Crystal record: NiPdAgIn (Pmmm)

NiPdAgIn was built from PtPdAgIn (Pmmm) by replacing Pt by Ni.

How was it computed?
We optimised the atoms and lattice with plane-wave r2SCAN in our DFT code, keeping the symmetry. For comparison we relaxed it with the hybrid HSE06 (our DFT code) and PBEsol (our DFT code).

Computing times, on virtual CPUs of a shared AMD EPYC server
Method | k-points | One run
r2SCAN (our DFT code) | 11×10×10 | 62 s on 1 CPU
PBEsol (our DFT code) | 11×10×10 | 50 s on 1 CPU
r2SCAN (our DFT code, second run) | 11×10×10 | 33 s on 1 CPU
rMS-RPBEl (VASP) | 11×10×10 | not given
HSE06 (our DFT code) | 9×8×8 | 39 s on 4 CPUs
RPA@r2SCAN (VASP) | n/a | not given
One run is the wall time to compute the 4-atom cell from scratch, at fixed geometry with those k-points, plus any analysis of its bands, orbitals and charges, which differs between methods. The RPA's time for a cell covers about twenty starts of its program, on the primitive cell and several k-meshes, which count as one run.

The properties listed below are for a state with no moment on Ni. HSE06 tends to make a metal's bands too wide and its moments too large, so a GGA is often nearer to measurement. The density of states is a broadened average over interpolated bands, and can be 20% or more from the value at the Fermi level itself.

Where are the atoms?
data_NiPdAgIn
_symmetry_space_group_name_H-M 'Pmmm'
_symmetry_Int_Tables_number 47
_cell_length_a 3.709
_cell_length_b 4.081
_cell_length_c 4.099
_cell_angle_alpha 90
_cell_angle_beta 90
_cell_angle_gamma 90
loop_
_atom_site_label
_atom_site_fract_x
_atom_site_fract_y
_atom_site_fract_z
Pd1 0 0 0
Ag1 0.5 0 0.5
In1 0.5 0.5 0
Ni1 0 0.5 0.5

What does the calculation predict?
Property | Method and value
Formation energy (eV/atom) | r2SCAN gives −0.168, HSE06 gives −0.244, PBEsol gives −0.187
Volume per atom (Å³) | r2SCAN gives 15.51, HSE06 gives 15.64, PBEsol gives 15.19
Bulk modulus (GPa) | PBEsol gives 152
Density of states at E_F (states/eV per atom) | r2SCAN gives 0.26, HSE06 gives 0.20, PBEsol gives 0.27
Shear modulus (GPa) | PBEsol gives 59
Debye temperature from elasticity (K) | PBEsol gives 318

It has no band gap in r2SCAN, and the states at the Fermi level are mainly Ni d and In p. It has none in HSE06 either. The machine-learned potential MACE-MPA-0 disagrees on the shear modulus, giving 42 GPa.

What is known of its stability?
At 0 K, r2SCAN finds no imaginary vibration at the zone centre. The RPA's numerical error is about 5 meV per atom in a crystal with a clear gap and 15 in one without, or at times three times that, so it doesn't resolve smaller differences. Its formation energies count from magnetic elements whose own energies can be 0.1 to 0.2 eV per atom off. In RPA@r2SCAN (VASP), at the r2SCAN geometry, this crystal's formation energy from the elements is −0.197 eV/atom.